Computed properties of IrNi3Si8 (R-3m)

IrNi3Si8 was derived from CoNi3Si8 (R-3m; itself made from NiSi2 by substitution) by replacing Co by Ir.

Method
PBE: plane-wave DFT (VASP), gave the structure
MACE-MPA-0: machine-learned potential, relaxed for itself

Computing times, on virtual CPUs of a shared server
Method | k-points | One run
PBE (VASP) | 10×10×10 | 2 min on 6 CPUs
LAK (VASP) | 10×10×10 | 4.9 min on 12 CPUs
MACE-MPA-0 | n/a | under 1 s on 1 CPU
One run is the wall time to compute the 12-atom cell from scratch, at fixed geometry with those k-points, plus any analysis of its bands, orbitals and charges, which differs between methods.

The density of states is a broadened average over interpolated bands, and can be 20% or more from the value at the Fermi level itself. The properties listed below are for a state with no moment on Ni.

Structure
The crystal is trigonal (R-3m). Its primitive cell in extended XYZ format, in Å:
12
Lattice="-1.9527 3.3822 0 1.9527 3.3822 0 -1.9527 -1.1274 -12.7234" pbc="T T T"
Si -1.953 3.382 -2.475
Si 0 2.255 -0.915
Si -1.953 3.382 -11.808
Si 0 2.255 -10.249
Si -1.953 1.127 -8.718
Si -1.953 3.382 -7.109
Si 0 2.255 -5.615
Si 0 4.51 -4.005
Ir 0 0 0
Ni 0 2.255 -3.276
Ni -1.953 3.382 -9.448
Ni -1.953 1.127 -6.362

Stability
At 0 K, MACE-MPA-0 finds no imaginary vibration in a supercell of 48 atoms.

Properties
Method | Formation energy (eV/atom) | Volume per atom (Å³) | Bulk modulus (GPa) | Density of states within 0.4 eV of E_F (states/eV per atom)
PBE | −0.386 | 14.01 | n/a | 0.26
MACE-MPA-0 | −0.384 | 14.01 | 164 | n/a

It has no band gap in PBE. The tight-binding model GFN1-xTB disagrees on the volume per atom, giving 15.35 Å³.